Relaxed structures: MoSnO4

In MoSnO4, a fraction x of the Sn atoms was replaced by Pb. Every composition used one cell of 24 atoms with 4 of these sites, and the atoms and the lattice relaxed.

MoSnO4 (P213), relaxed in HSE06 (our DFT code):
{"group": "P2_13", "cell": {"a": 7.565}, "sites": [["Mo", "4a", 0.1663, 0.8337, 0.3337], ["O", "4a", 0.2025, 0.2975, 0.7025], ["O", "12b", 0.0435, 0.353, 0.2669], ["Sn", "4a", 0.1781, 0.6781, 0.8219]]}

MoSnO4 (P213), relaxed in GAM (VASP):
{"group": "P2_13", "cell": {"a": 7.638}, "sites": [["Mo", "4a", 0.1684, 0.8316, 0.3316], ["O", "4a", 0.2006, 0.2994, 0.7006], ["O", "12b", 0.0398, 0.3536, 0.2697], ["Sn", "4a", 0.1778, 0.6778, 0.8222]]}

Mo4Sn3PbO16 (R3), relaxed in PBEsol (our DFT code):
{"group": "R3", "cell": {"a": 10.279, "c": 12.711}, "sites": [["Mo", "3a", 0, 0, 0.6698], ["Mo", "9b", 0.0509, 0.6118, 0.7762], ["O", "3a", 0, 0, 0.8084], ["O", "9b", 0.0201, 0.1718, 0.6242], ["O", "9b", 0.0418, 0.8526, 0.2281], ["O", "9b", 0.0864, 0.7526, 0.4619], ["O", "9b", 0.132, 0.3767, 0.0694], ["O", "9b", 0.1808, 0.7204, 0.6761], ["Pb", "3a", 0, 0, 0.3502], ["Sn", "9b", 0.1074, 0.396, 0.5547]]}

Mo4Sn3PbO16 (R3), relaxed in r2SCAN (our DFT code):
{"group": "R3", "cell": {"a": 10.346, "c": 12.804}, "sites": [["Mo", "3a", 0, 0, 0.6683], ["Mo", "9b", 0.0515, 0.614, 0.7766], ["O", "3a", 0, 0, 0.8051], ["O", "9b", 0.022, 0.1715, 0.6227], ["O", "9b", 0.0417, 0.8524, 0.2273], ["O", "9b", 0.087, 0.7509, 0.4633], ["O", "9b", 0.1366, 0.3767, 0.0699], ["O", "9b", 0.1807, 0.7226, 0.6771], ["Pb", "3a", 0, 0, 0.3479], ["Sn", "9b", 0.1096, 0.3939, 0.556]]}

Mo2SnPbO8 (P21), relaxed in PBEsol (our DFT code):
{"group": "P2_1", "cell": {"a": 7.296, "b": 7.274, "c": 7.34, "beta": 91.23}, "sites": [["Mo", "2a", 0.0716, 0.1641, 0.1649], ["Mo", "2a", 0.4099, 0.3344, 0.6733], ["O", "2a", 0.0418, 0.6322, 0.0492], ["O", "2a", 0.0546, 0.821, 0.7028], ["O", "2a", 0.0906, 0.953, 0.284], ["O", "2a", 0.2078, 0.1985, 0.6454], ["O", "2a", 0.2909, 0.2545, 0.1293], ["O", "2a", 0.3603, 0.5444, 0.781], ["O", "2a", 0.4363, 0.7088, 0.1843], ["O", "2a", 0.4848, 0.8731, 0.5367], ["Pb", "2a", 0.4025, 0.8595, 0.843], ["Sn", "2a", 0.0883, 0.6565, 0.3427]]}

Mo2SnPbO8 (P21), relaxed in r2SCAN (our DFT code):
{"group": "P2_1", "cell": {"a": 7.337, "b": 7.321, "c": 7.37, "beta": 91.38}, "sites": [["Mo", "2a", 0.0726, 0.1632, 0.1635], ["Mo", "2a", 0.408, 0.3351, 0.6719], ["O", "2a", 0.0389, 0.6322, 0.051], ["O", "2a", 0.0548, 0.8164, 0.7062], ["O", "2a", 0.0932, 0.9518, 0.2801], ["O", "2a", 0.2048, 0.2027, 0.6422], ["O", "2a", 0.29, 0.2553, 0.1303], ["O", "2a", 0.3616, 0.5437, 0.7804], ["O", "2a", 0.4423, 0.7089, 0.1853], ["O", "2a", 0.4848, 0.8727, 0.536], ["Pb", "2a", 0.4043, 0.8573, 0.8418], ["Sn", "2a", 0.087, 0.6607, 0.3409]]}

Mo2SnPbO8 (P21), relaxed in GAM (VASP):
{"group": "P2_1", "cell": {"a": 7.616, "b": 7.624, "c": 7.625, "beta": 91.31}, "sites": [["Mo", "2a", 0.1674, 0.8305, 0.0711], ["Mo", "2a", 0.3238, 0.1717, 0.586], ["O", "2a", 0.0468, 0.3582, 0.0221], ["O", "2a", 0.1522, 0.7297, 0.2766], ["O", "2a", 0.1819, 0.3034, 0.4574], ["O", "2a", 0.2207, 0.9682, 0.6166], ["O", "2a", 0.2716, 0.0387, 0.095], ["O", "2a", 0.2895, 0.6965, 0.9332], ["O", "2a", 0.3611, 0.2788, 0.7923], ["O", "2a", 0.4776, 0.6435, 0.5243], ["Pb", "2a", 0.1722, 0.6605, 0.5822], ["Sn", "2a", 0.3301, 0.3204, 0.0751]]}

Mo4SnPb3O16 (R3), relaxed in PBEsol (our DFT code):
{"group": "R3", "cell": {"a": 10.415, "c": 12.427}, "sites": [["Mo", "3a", 0, 0, 0.6684], ["Mo", "9b", 0.0532, 0.7891, 0.1109], ["O", "3a", 0, 0, 0.8116], ["O", "9b", 0.0013, 0.1622, 0.6251], ["O", "9b", 0.0633, 0.7163, 0.4808], ["O", "9b", 0.0859, 0.8991, 0.2285], ["O", "9b", 0.1448, 0.3689, 0.0426], ["O", "9b", 0.2017, 0.1222, 0.028], ["Pb", "9b", 0.0968, 0.3966, 0.5444], ["Sn", "3a", 0, 0, 0.3395]]}

Mo4SnPb3O16 (R3), relaxed in r2SCAN (our DFT code):
{"group": "R3", "cell": {"a": 10.497, "c": 12.394}, "sites": [["Mo", "3a", 0, 0, 0.6665], ["Mo", "9b", 0.0517, 0.7893, 0.1116], ["O", "3a", 0, 0, 0.8096], ["O", "9b", 0.0013, 0.1613, 0.6237], ["O", "9b", 0.0614, 0.7137, 0.4821], ["O", "9b", 0.0844, 0.8993, 0.2294], ["O", "9b", 0.1452, 0.3652, 0.0422], ["O", "9b", 0.2021, 0.1217, 0.0288], ["Pb", "9b", 0.0985, 0.3957, 0.544], ["Sn", "3a", 0, 0, 0.3387]]}

MoPbO4 (P213), relaxed in HSE06 (our DFT code):
{"group": "P2_13", "cell": {"a": 7.501}, "sites": [["Mo", "4a", 0.1721, 0.8279, 0.3279], ["O", "4a", 0.1928, 0.3072, 0.6928], ["O", "12b", 0.0342, 0.3584, 0.2777], ["Pb", "4a", 0.1621, 0.6621, 0.8379]]}

MoPbO4 (P213), relaxed in PBEsol (our DFT code):
{"group": "P2_13", "cell": {"a": 7.321}, "sites": [["Mo", "4a", 0.1703, 0.8297, 0.3297], ["O", "4a", 0.1891, 0.3109, 0.6891], ["O", "12b", 0.0395, 0.3665, 0.2824], ["Pb", "4a", 0.1484, 0.6484, 0.8516]]}

MoPbO4 (P213), relaxed in r2SCAN (our DFT code):
{"group": "P2_13", "cell": {"a": 7.35}, "sites": [["Mo", "4a", 0.1692, 0.8308, 0.3308], ["O", "4a", 0.1912, 0.3088, 0.6912], ["O", "12b", 0.0398, 0.3676, 0.2809], ["Pb", "4a", 0.149, 0.649, 0.851]]}

MoPbO4 (P213), relaxed in GAM (VASP):
{"group": "P2_13", "cell": {"a": 7.589}, "sites": [["Mo", "4a", 0.173, 0.827, 0.327], ["O", "4a", 0.1922, 0.3078, 0.6922], ["O", "12b", 0.0311, 0.3597, 0.2788], ["Pb", "4a", 0.1623, 0.6623, 0.8377]]}
